Relaxed structures: SrCoNiAs2

Films of SrCoNiAs2 with (100) faces were cut to different thicknesses. Each has the bulk's composition, and bare surfaces. The in-plane lattice was held at the bulk's, and all atoms relaxed.

The (100) surface of SrCoNiAs2 (I-4m2), 4.0 Å film, spin-polarized, relaxed in PBE (VASP):
10
Lattice="4.0277 0 0 0 11.415 0 0 0 15.0151" pbc="T T F"
As 2.014 8.798 5.875
As 2.014 2.519 5.963
Ni 0 3.068 6.819
Co 0 8.414 6.78
Sr 0 0.031 7.489
Sr 2.014 5.738 7.526
Co 2.014 2.707 8.235
Ni 2.014 8.775 8.196
As 0 3.091 9.14
As 0 8.226 9.052

The (100) surface of SrCoNiAs2 (I-4m2), 6.0 Å film, spin-polarized, relaxed in PBE (VASP):
15
Lattice="4.0277 0 0 0 11.415 0 0 0 17.0301" pbc="T T F"
As 2.014 9.31 6.205
Sr 2.014 5.883 6.364
As 2.014 1.851 6.509
Co 0 8.519 6.727
Ni 0 2.847 6.812
Co 2.014 3.077 8.515
As 0 4.324 8.515
As 0 7.211 8.515
Ni 2.014 8.514 8.515
Sr 0 11.374 8.515
Ni 0 2.847 10.218
Co 0 8.519 10.303
As 2.014 1.851 10.521
Sr 2.014 5.883 10.666
As 2.014 9.31 10.825

The (100) surface of SrCoNiAs2 (I-4m2), 8.1 Å film, spin-polarized, relaxed in PBE (VASP):
20
Lattice="4.0277 0 0 0 11.415 0 0 0 19.0452" pbc="T T F"
As 2.014 9.007 6.182
As 2.014 2.196 6.368
Sr 2.014 5.74 6.547
Ni 0 3.117 6.889
Co 0 8.264 6.865
Sr 0 11.372 7.768
Ni 2.014 8.439 8.542
Co 2.014 3.113 8.558
As 0 4.335 8.814
As 0 7.2 8.85
As 2.014 1.492 10.195
As 2.014 10.042 10.231
Ni 0 2.731 10.503
Co 0 8.821 10.487
Sr 2.014 5.665 11.277
Co 2.014 2.557 12.18
Ni 2.014 8.824 12.156
Sr 0 0.032 12.498
As 0 7.904 12.677
As 0 3.299 12.863
